Computed properties of VFe5S8 (Pm)

VFe5S8 was derived from V3S4 (P63/m) by replacing 83.3% of the V by Fe in an ordered pattern.

How was it computed?
Structure relaxed by r2SCAN in the program VASP. Relaxed separately: PBEsol (VASP) and the machine-learned potential PET-OMat-S.

Computing times, on virtual CPUs of a shared Intel Xeon server
Method | k-points | One run
r2SCAN (VASP) | 4×4×10 | not given
r2SCAN (GPAW) | 4×4×10 | 9.5 min on 8 CPUs
PBEsol (VASP) | 4×4×10 | not given
SCAN+rVV10 (VASP) | 4×4×10 | not given
PET-OMat-S | n/a | under 1 s on 1 CPU
PBEsol+DMFT (w2dynamics) | 10×4×4 | not given
One run is the wall time to compute the 14-atom cell from scratch, at fixed geometry with those k-points, plus any analysis of its bands, orbitals and charges, which differs between methods. DMFT's k-points and times are for primitive cells, which can have fewer atoms, and one run covers its bands and all the iterations of its loop.

The properties listed below are for a state with no moment on Fe. The formation energy's elemental references include the S8 molecule. The density of states is a broadened average over interpolated bands, and can be 20% or more from the value at the Fermi level itself.

Where are the atoms?
data_VFe5S8
_symmetry_space_group_name_H-M 'Pm'
_symmetry_Int_Tables_number 6
_cell_length_a 8.714
_cell_length_b 3.218
_cell_length_c 8.795
_cell_angle_alpha 90
_cell_angle_beta 118.36
_cell_angle_gamma 90
loop_
_atom_site_label
_atom_site_fract_x
_atom_site_fract_y
_atom_site_fract_z
S1 0.3243 0.5 0.6541
S2 0.6675 0 0.333
S3 0.3836 0.5 0.3558
S4 0.7065 0 0.7186
S5 0.0156 0 0.2885
S6 0.9694 0.5 0.613
S7 0.6516 0.5 0.0334
S8 0.2767 0 0.0017
Fe1 0.468 0.5 0.1441
V1 0.4475 0 0.8823
Fe2 0.4328 0 0.5508
Fe3 0.6734 0.5 0.5395
Fe4 0.8695 0.5 0.3251
Fe5 0.1135 0 0.5602

What does the calculation predict?
Property | Method and value
Formation energy (eV/atom) | r2SCAN gives −0.392, PBEsol gives −0.586, PET-OMat-S gives −0.450
Volume per atom (Å³) | r2SCAN gives 15.50, PBEsol gives 14.75, PET-OMat-S gives 15.81
Bulk modulus (GPa) | PET-OMat-S gives 53
Density of states within 0.4 eV of E_F (states/eV per atom) | r2SCAN gives 0.66, PBEsol gives 0.73

It has no band gap in r2SCAN, and the states at the Fermi level are mainly Fe d. Dynamical mean-field theory (PBEsol+DMFT in w2dynamics; U = 6.6 eV and J = 0.82 eV on Fe d; U = 4.9 eV and J = 0.64 eV on V d; a static U of 3 eV on S p) describes the paramagnet at 600 K. Such results depend on U and J, and some true Mott insulators stay metals. The paramagnet is a Fermi liquid. It has a mass enhancement of 1.6 and no large unscreened d moment.

What is known of its stability?
At 0 K, PET-OMat-S finds no imaginary vibration in a supercell of 56 atoms.